Relaxed structures from a DFT study of interstitial Pt in SiO2 (P3221)

They can include metastable forms and reference structures, such as a clean host or a free molecule. Learned potentials proposed many of the starting structures, and made any amorphous part.

A periodic cell (O48PtSi24, charge -4), relaxed in HSE06:
73
Lattice="-4.9196 -8.521 0 -9.8392 0 0 0 0 -10.8317" pbc="T T T"
Si -1.212 -1.986 -10.814
Si -13.383 -6.39 -10.734
O -9.554 -1.717 -10.261
O -7.152 -6.318 -10.246
O -11.925 -6.255 -10.071
Pt -4.753 -0.019 -9.903
O -6.993 -2.221 -9.782
O -4.637 -6.816 -9.611
O -2.217 -2.234 -9.608
Si -8.457 -2.122 -9.134
Si -6.134 -6.556 -9.049
Si -3.723 -1.853 -8.998
Si -10.84 -6.416 -8.809
O -4.341 -3.343 -8.551
O -9.34 -5.831 -8.48
O -8.912 -3.447 -8.4
O -6.516 -7.858 -8.177
O -6.06 -5.277 -8.053
O -8.434 -0.902 -8.054
O -11.325 -7.711 -7.902
O -11.4 -5.122 -7.868
Si -9.904 -4.454 -7.505
O -3.299 -1.302 -7.465
Si -5.148 -4.11 -7.423
Si -12.498 -8.443 -7.133
Si -2.432 -0.046 -6.999
O -10.661 -3.118 -6.732
O -6.15 -3.131 -6.603
O -13.492 -7.328 -6.536
O -4.152 -4.743 -6.318
O -8.257 -7.48 -6.244
O -9.098 -4.943 -6.105
O -6.924 -0.74 -5.899
O -1.382 -0.646 -5.925
Si -3.67 -6.059 -5.55
Si -10.96 -2.192 -5.507
Si -6.256 -2.103 -5.373
Si -8.571 -6.215 -5.313
O -12.075 -5.819 -4.855
O -4.811 -1.794 -4.762
O -2.361 -2.716 -4.593
O -9.675 -2.09 -4.551
O -7.248 -5.831 -4.476
O -4.711 -6.432 -4.41
O -9.708 -6.726 -4.273
O -7.18 -2.708 -4.199
Si -11.16 -6.422 -3.671
Si -3.666 -2.316 -3.735
Si -6.035 -6.324 -3.507
Si -8.589 -2.468 -3.456
O -11.834 -7.783 -3.151
O -6.298 -7.864 -3.072
O -4.196 -3.582 -2.935
O -3.321 -1.05 -2.816
O -9.041 -3.794 -2.687
O -8.543 -1.199 -2.472
O -11.063 -5.392 -2.443
O -5.798 -5.367 -2.293
Si -7.359 -8.49 -2.026
Si -7.549 -0.072 -1.9
Si -10.06 -4.431 -1.603
O -8.252 -7.259 -1.547
Si -5 -4.046 -1.523
O -6.475 -3.358 -1.135
O -6.361 -0.781 -1.137
O -13.322 -7.608 -0.979
O -10.974 -3.263 -0.978
O -1.609 -0.688 -0.85
O -4.021 -5.077 -0.641
O -4.394 -2.684 -0.564
O -9.277 -5.214 -0.472
Si -5.878 -2.063 -0.201
Si -8.663 -6.702 -0.013

A periodic cell (O48PtSi24, charge -2), relaxed in r2SCAN:
73
Lattice="-4.9196 -8.521 0 -9.8392 0 0 0 0 -10.8317" pbc="T T T"
Si -8.615 -6.209 -10.777
Si -6.106 -1.935 -10.744
O -7.09 -6.09 -10.261
O -11.992 -6.023 -10.093
O -9.578 -1.623 -10.131
O -4.661 -1.646 -10.065
O -4.604 -6.871 -9.784
O -2.109 -2.349 -9.797
O -7.132 -2.458 -9.591
O -9.516 -6.7 -9.525
Si -6.027 -6.537 -9.123
Si -3.517 -2.196 -9.067
Si -8.6 -2.183 -8.994
Si -11.012 -6.518 -8.935
O -3.928 -3.651 -8.476
O -9.182 -3.558 -8.373
O -11.489 -7.904 -8.264
O -6.562 -7.843 -8.349
O -5.902 -5.335 -8.054
O -11.017 -5.372 -7.802
O -8.526 -1.077 -7.819
O -3.437 -1.143 -7.832
Si -4.972 -4.205 -7.377
Si -7.476 -8.486 -7.184
Si -10.097 -4.194 -7.204
Si -7.551 0 -7.128
O -5.882 -2.984 -6.894
O -11.082 -3.097 -6.557
O -8.443 -7.358 -6.549
O -13.381 -7.338 -6.516
O -9.117 -4.853 -6.117
O -4.183 -4.839 -6.113
O -6.668 -0.677 -5.972
O -1.607 -0.554 -6.02
Si -6.183 -2.166 -5.514
Si -8.575 -6.19 -5.425
Si -3.65 -6.182 -5.391
Si -10.97 -1.973 -5.376
O -9.455 -1.924 -4.908
O -7.114 -5.907 -4.811
O -7.292 -3.012 -4.76
O -4.734 -1.944 -4.812
O -12.054 -5.877 -4.733
O -9.591 -6.679 -4.283
O -4.706 -6.651 -4.261
O -2.206 -2.367 -4.218
Si -11.044 -6.462 -3.586
Si -6.155 -6.382 -3.607
Si -8.387 -2.352 -3.597
Si -3.704 -2.224 -3.617
O -11.545 -7.841 -3.037
O -6.857 -7.691 -2.969
O -8.942 -3.803 -2.959
O -4.096 -3.586 -2.852
O -7.078 -1.652 -2.837
O -3.73 -1.014 -2.539
O -10.926 -5.369 -2.409
O -6.019 -5.299 -2.425
Pt -9.698 -0.875 -2.335
Si -7.544 -0.231 -1.973
Si -7.766 -8.399 -1.831
Si -9.973 -4.222 -1.801
Si -5.039 -4.23 -1.707
O -13.136 -7.297 -1.259
O -11.006 -3.144 -1.167
O -8.714 -7.3 -1.136
O -5.937 -3.174 -0.924
O -1.923 -0.507 -0.661
O -4.094 -4.91 -0.601
O -6.642 -0.594 -0.586
O -9.129 -4.805 -0.523
Si -1.085 -1.847 -0.176
Si -13.365 -6.323 -0.059

A periodic cell (O48PtSi24, charge -2), relaxed in DD-RSH-CAM:
73
Lattice="-4.9196 -8.521 0 -9.8392 0 0 0 0 -10.8317" pbc="T T T"
Si -8.652 -6.277 -10.782
Si -6.152 -1.97 -10.746
O -7.198 -6.138 -10.149
O -9.745 -1.611 -10.097
O -4.719 -6.902 -9.944
O -12.168 -5.936 -9.937
O -4.801 -1.718 -9.925
O -2.289 -2.392 -9.839
O -7.289 -2.426 -9.712
O -9.669 -6.697 -9.635
Si -6.039 -6.565 -9.139
Si -3.612 -2.192 -8.998
Si -8.682 -2.117 -9.032
Si -11.077 -6.461 -8.931
O -9.213 -3.454 -8.352
O -6.506 -7.843 -8.31
O -3.923 -3.605 -8.342
O -11.517 -7.815 -8.226
O -5.8 -5.377 -8.109
O -3.416 -1.079 -7.87
O -8.515 -0.995 -7.916
O -10.934 -5.338 -7.822
Si -4.951 -4.278 -7.335
Si -7.425 -8.494 -7.179
Si -10.046 -4.179 -7.206
Si -7.535 -0.007 -7.151
O -5.91 -3.148 -6.803
O -8.338 -7.367 -6.518
O -11.047 -3.168 -6.507
O -13.343 -7.434 -6.415
O -9.018 -4.871 -6.218
O -4.15 -4.955 -6.14
O -6.624 -0.769 -6.11
O -1.604 -0.646 -6.06
Si -8.556 -6.18 -5.462
Si -6.208 -2.208 -5.529
Si -3.669 -6.257 -5.358
Si -10.998 -2.031 -5.367
O -9.545 -1.977 -4.824
O -4.789 -1.991 -4.812
O -7.174 -5.889 -4.739
O -7.368 -2.893 -4.749
O -12.134 -5.95 -4.636
O -9.643 -6.611 -4.402
O -4.789 -6.643 -4.3
O -2.285 -2.389 -4.279
Si -3.739 -2.199 -3.65
Si -11.013 -6.434 -3.588
Si -6.175 -6.338 -3.594
Si -8.38 -2.21 -3.556
O -11.35 -7.807 -2.953
O -6.803 -7.627 -2.889
O -8.879 -3.634 -2.862
O -4.103 -3.482 -2.789
O -7.003 -1.625 -2.836
O -3.688 -0.938 -2.668
O -10.833 -5.277 -2.511
O -5.981 -5.232 -2.478
Pt -9.558 -0.623 -2.375
Si -7.402 -0.214 -1.987
Si -7.722 -8.431 -1.864
Si -9.892 -4.203 -1.811
Si -5.029 -4.205 -1.714
O -12.91 -7.277 -1.181
O -8.635 -7.415 -1.065
O -10.873 -3.154 -1.105
O -5.91 -3.214 -0.868
O -1.864 -0.664 -0.813
O -4.098 -4.958 -0.679
O -9.081 -4.911 -0.614
O -6.54 -0.63 -0.62
Si -13.383 -6.324 -0.07
Si -1.215 -1.946 -0.1

A periodic cell (O48PtSi24), relaxed in r2SCAN:
73
Lattice="-4.9196 -8.521 0 -9.8392 0 0 0 0 -10.8317" pbc="T T T"
Si -11.021 -2.088 -10.817
O -11.922 -6.054 -10.213
O -7.034 -5.986 -10.23
O -4.596 -1.765 -10.227
O -9.519 -1.783 -10.149
Pt -14.292 -8.249 -9.832
O -7.047 -2.559 -9.767
O -9.473 -6.755 -9.632
O -2.152 -2.511 -9.612
O -4.53 -6.295 -9.363
Si -10.961 -6.565 -9.025
Si -8.436 -2.364 -9.001
Si -3.636 -2.246 -9.018
Si -6.137 -6.357 -8.946
O -9.071 -3.741 -8.48
O -11.438 -7.97 -8.376
O -6.703 -7.704 -8.263
O -4.178 -3.596 -8.342
O -3.566 -1.091 -7.897
O -10.925 -5.461 -7.834
O -6.218 -5.205 -7.821
O -8.291 -1.361 -7.741
Si -7.592 -8.488 -7.175
Si -9.977 -4.3 -7.249
Si -5.124 -4.205 -7.183
Si -7.474 -0.048 -7.216
O -13.389 -7.439 -6.631
O -10.875 -3.115 -6.625
O -8.575 -7.431 -6.472
O -6 -3.038 -6.521
O -8.999 -4.86 -6.094
O -4.19 -4.942 -6.088
O -1.689 -0.638 -6.083
O -6.551 -0.544 -5.982
Si -13.46 -6.318 -5.463
Si -8.515 -6.232 -5.398
Si -10.97 -2.009 -5.446
Si -6.059 -1.941 -5.346
O -11.997 -6.065 -4.825
O -7.029 -6.041 -4.808
O -9.519 -1.741 -4.798
O -4.579 -1.773 -4.747
O -4.604 -6.842 -4.294
O -2.117 -2.536 -4.278
O -9.488 -6.645 -4.192
O -7.069 -2.459 -4.196
Si -6.046 -6.562 -3.632
Si -10.995 -6.544 -3.646
Si -3.572 -2.321 -3.615
Si -8.548 -2.228 -3.599
O -11.396 -8.009 -3.092
O -6.601 -7.932 -2.981
O -4.059 -3.722 -2.989
O -9.106 -3.607 -2.975
O -10.973 -5.431 -2.472
O -5.969 -5.44 -2.476
O -3.53 -1.207 -2.448
O -8.49 -1.091 -2.446
Si -12.385 -8.483 -1.895
Si -9.994 -4.328 -1.834
Si -5.017 -4.314 -1.82
Si -2.598 -0.059 -1.822
O -13.149 -7.134 -1.468
O -5.942 -3.113 -1.25
O -8.433 -7.471 -1.108
O -10.912 -3.241 -1.079
O -9.012 -4.958 -0.725
O -1.66 -0.742 -0.7
O -6.581 -0.617 -0.699
O -4.148 -4.922 -0.613
Si -6.036 -2.006 -0.083
Si -13.394 -6.336 -0.031
Si -8.498 -6.298 -0.004

A periodic cell (O48PtSi24, charge -2), relaxed in r2SCAN:
73
Lattice="-4.9196 -8.521 0 -9.8392 0 0 0 0 -10.8317" pbc="T T T"
Si -8.636 -6.231 -10.774
Si -6.13 -1.932 -10.724
O -7.121 -6.12 -10.229
O -9.641 -1.573 -10.154
O -12.058 -5.94 -10.015
O -4.71 -1.671 -9.986
O -4.637 -6.935 -9.896
O -2.168 -2.371 -9.771
O -9.574 -6.719 -9.551
O -7.208 -2.432 -9.617
Si -6.017 -6.602 -9.149
Si -8.669 -2.156 -9.017
Si -3.559 -2.216 -9.005
Si -11.047 -6.514 -8.922
O -6.535 -7.924 -8.382
O -3.922 -3.681 -8.427
O -9.261 -3.538 -8.425
O -11.556 -7.91 -8.301
O -5.84 -5.432 -8.051
O -3.454 -1.151 -7.785
O -8.587 -1.072 -7.822
O -10.986 -5.424 -7.738
Si -4.973 -4.265 -7.355
Si -7.459 -8.494 -7.18
Si -10.098 -4.19 -7.207
Si -7.585 -0.012 -7.144
O -5.927 -3.063 -6.899
O -8.387 -7.311 -6.587
O -11.106 -3.115 -6.56
O -13.394 -7.362 -6.482
O -9.043 -4.794 -6.157
O -4.18 -4.861 -6.079
O -6.659 -0.704 -6.034
O -1.611 -0.562 -6
Si -8.526 -6.142 -5.464
Si -6.186 -2.186 -5.546
Si -3.646 -6.204 -5.359
Si -10.981 -1.995 -5.372
O -9.473 -1.974 -4.901
O -4.724 -1.962 -4.873
O -7.076 -5.879 -4.819
O -12.048 -5.914 -4.711
O -7.288 -2.974 -4.733
O -9.551 -6.618 -4.329
O -4.697 -6.649 -4.222
O -2.217 -2.387 -4.213
Si -10.989 -6.454 -3.592
Si -6.154 -6.373 -3.596
Si -8.37 -2.287 -3.574
Si -3.727 -2.227 -3.647
O -11.383 -7.861 -3.019
O -6.861 -7.688 -2.974
O -8.906 -3.729 -2.908
O -4.139 -3.57 -2.862
O -7.019 -1.662 -2.791
O -3.756 -1 -2.59
O -10.891 -5.328 -2.446
O -6.037 -5.304 -2.399
Pt -9.601 -0.704 -2.362
Si -7.445 -0.208 -1.977
Si -7.787 -8.408 -1.86
Si -9.946 -4.201 -1.794
Si -5.063 -4.214 -1.704
O -12.981 -7.224 -1.288
O -10.969 -3.114 -1.16
O -8.718 -7.317 -1.139
O -5.953 -3.181 -0.886
O -1.943 -0.551 -0.708
O -4.102 -4.893 -0.612
O -6.589 -0.564 -0.562
O -9.124 -4.818 -0.523
Si -13.355 -6.301 -0.082
Si -1.165 -1.867 -0.132

A periodic cell (O48PtSi24, charge +1, atomic moments summing to 0.9 μB), relaxed in r2SCAN:
73
Lattice="-4.9196 -8.521 0 -9.8392 0 0 0 0 -10.8317" pbc="T T T"
Si -3.634 -6.212 -10.8
Si -8.428 -6.05 -10.792
Si -6.202 -2.139 -10.818
Si -1.183 -2 -10.82
O -11.983 -6.009 -10.208
O -4.765 -1.823 -10.163
O -6.993 -5.831 -10.136
O -9.588 -1.802 -10.127
O -9.464 -6.651 -9.677
O -7.175 -2.662 -9.67
O -2.252 -2.491 -9.72
O -4.6 -6.717 -9.61
Si -10.977 -6.514 -9.043
Si -6.055 -6.47 -8.964
Si -8.587 -2.317 -8.971
Si -3.686 -2.269 -9.028
O -11.456 -7.947 -8.474
O -6.682 -7.856 -8.436
O -4.173 -3.654 -8.375
O -9.1 -3.689 -8.316
O -8.419 -1.161 -7.863
O -3.612 -1.117 -7.902
O -10.956 -5.456 -7.832
O -5.989 -5.429 -7.736
Si -12.396 -8.515 -7.27
Si -7.589 -8.498 -7.256
Si -10.054 -4.298 -7.163
Si -5.058 -4.244 -7.161
O -13.305 -7.32 -6.676
O -8.521 -7.372 -6.577
O -11.019 -3.139 -6.599
O -5.989 -3.097 -6.52
O -6.553 -0.573 -6.076
O -1.705 -0.604 -6.121
O -9.149 -4.902 -5.968
O -4.063 -4.824 -6.03
Si -13.387 -6.244 -5.473
Si -1.173 -1.979 -5.475
Si -8.56 -6.286 -5.38
Si -6.054 -1.945 -5.39
O -9.517 -1.763 -4.909
O -11.941 -6.045 -4.79
O -7.077 -6.042 -4.791
O -4.6 -1.696 -4.736
O -4.564 -6.778 -4.335
O -9.514 -6.826 -4.174
O -7.074 -2.403 -4.217
O -2.116 -2.443 -4.248
Si -6.004 -6.504 -3.681
Si -8.584 -2.241 -3.686
Si -10.992 -6.537 -3.592
Si -3.568 -2.201 -3.605
O -6.453 -7.894 -2.994
O -9.109 -3.622 -3.042
O -11.604 -7.922 -2.943
O -4.079 -3.569 -2.928
O -5.928 -5.39 -2.516
O -8.655 -1.111 -2.511
O -3.438 -1.054 -2.456
O -10.925 -5.412 -2.43
Si -12.665 -8.51 -1.842
Si -7.363 -8.475 -1.824
Si -10.015 -4.211 -1.843
Si -5.044 -4.24 -1.828
O -8.239 -7.199 -1.172
O -10.955 -3.075 -1.195
O -6.069 -3.138 -1.229
O -13.491 -7.334 -1.149
Pt -10.078 -8.11 -0.889
O -9.023 -4.749 -0.668
O -4.156 -4.83 -0.612
O -6.864 -0.733 -0.62
O -1.614 -0.563 -0.599

A periodic cell (O48PtSi24, charge -1, atomic moments summing to 0.8 μB), relaxed in r2SCAN:
73
Lattice="-4.9196 -8.521 0 -9.8392 0 0 0 0 -10.8317" pbc="T T T"
Si -8.602 -6.294 -10.78
Si -6.049 -1.81 -10.701
O -12.01 -6.163 -10.336
O -7.121 -6.077 -10.171
O -9.621 -1.741 -10.146
O -4.678 -1.486 -9.913
O -2.255 -2.494 -9.777
O -4.638 -6.744 -9.667
O -7.128 -2.463 -9.678
O -9.57 -6.797 -9.59
Si -11.088 -6.583 -9.09
Si -6.094 -6.541 -9.012
Si -8.588 -2.266 -9.02
Si -3.61 -2.217 -8.957
O -4.222 -3.625 -8.468
O -6.575 -7.929 -8.353
O -9.099 -3.67 -8.406
O -11.608 -7.902 -8.331
O -11.144 -5.348 -8.07
O -6.024 -5.424 -7.847
O -8.528 -1.153 -7.848
O -3.371 -1.259 -7.686
Si -10.157 -4.304 -7.348
Si -5.077 -4.256 -7.254
Si -7.598 -0.034 -7.16
Si -2.434 -0.086 -7.108
O -11.151 -3.181 -6.765
O -6.014 -3.153 -6.556
O -13.464 -7.435 -6.475
O -8.293 -7.527 -6.382
O -9.336 -5.136 -6.247
O -4.039 -4.861 -6.176
O -6.612 -0.66 -6.051
O -1.372 -0.691 -6.055
Si -10.833 -2.185 -5.503
Si -8.655 -6.3 -5.404
Si -3.673 -6.226 -5.399
Si -6.076 -2.033 -5.379
O -9.296 -2.569 -5.227
O -4.565 -1.795 -4.843
O -12.092 -6.08 -4.669
O -7.298 -5.743 -4.728
O -2.082 -2.577 -4.353
O -4.826 -6.44 -4.284
O -9.627 -6.835 -4.234
O -6.994 -2.518 -4.164
Si -8.572 -2.337 -3.671
Si -3.512 -2.243 -3.703
Si -6.251 -6.154 -3.588
Si -11.063 -6.601 -3.531
Pt -9.705 -0.462 -3.354
O -9.055 -3.787 -3.004
O -11.54 -8 -2.9
O -6.704 -7.531 -2.866
O -4.024 -3.573 -2.944
O -3.43 -1.048 -2.616
O -10.961 -5.474 -2.379
O -6.124 -5.041 -2.443
O -8.109 -1.653 -2.007
Si -7.547 -8.44 -1.815
Si -9.995 -4.296 -1.817
Si -5.001 -4.095 -1.773
Si -7.573 -0.14 -1.752
O -13.506 -7.512 -1.165
O -10.926 -3.128 -1.19
O -8.578 -7.436 -1.092
O -5.711 -2.885 -1.02
O -4.141 -4.952 -0.713
O -1.693 -0.584 -0.675
O -9.113 -4.911 -0.593
O -6.555 -0.412 -0.477
Si -3.664 -6.342 -0.064
Si -1.188 -1.992 -0.052
